Crystal record: NbVN2 (P-6)

The starting structure is that of NbN (P-6m2), with 1/2 of the Nb replaced by V in one ordered arrangement.

PBEsol: plane-wave DFT, gave the structure
PET-OMat-S: machine-learned potential, relaxed for itself

Computing times, on virtual CPUs of a shared Intel Xeon (Granite Rapids) server
Method | k-points | One run
PBEsol | 7×7×6 | 77 s on 1 CPU
r2SCAN | 7×7×6 | 33 s on 1 CPU
PET-OMat-S | n/a | under 1 s on 1 CPU
One run is the wall time to compute the 12-atom cell from scratch, at fixed geometry with those k-points, plus any analysis of its bands, orbitals and charges, which differs between methods.

The density of states is a broadened average over interpolated bands, and can be 20% or more from the value at the Fermi level itself.

Hexagonal, P-6 (No. 174), with a = 4.908 Å, c = 5.493 Å
N 6l (0.0127, 0.3398, 0.255)
V 1b (0, 0, 1/2), 1c (1/3, 2/3, 0), 1d (1/3, 2/3, 1/2)
Nb 1e (2/3, 1/3, 0), 1f (2/3, 1/3, 1/2), 1a (0, 0, 0)

Property | PBEsol | PET-OMat-S
Formation energy (eV/atom) | −1.291 | −1.126
Volume per atom (Å³) | 9.55 | 9.91
Bulk modulus (GPa) | 340 | 321
Density of states within 0.4 eV of E_F (states/eV per atom) | 0.18 | n/a
Shear modulus (GPa) | 236 | 221
Highest phonon at Γ (cm⁻¹) | 664 | 661

It has no band gap in PBEsol, and the states at the Fermi level are mainly V d and Nb d.

At 0 K, PBEsol finds no imaginary vibration at the zone centre.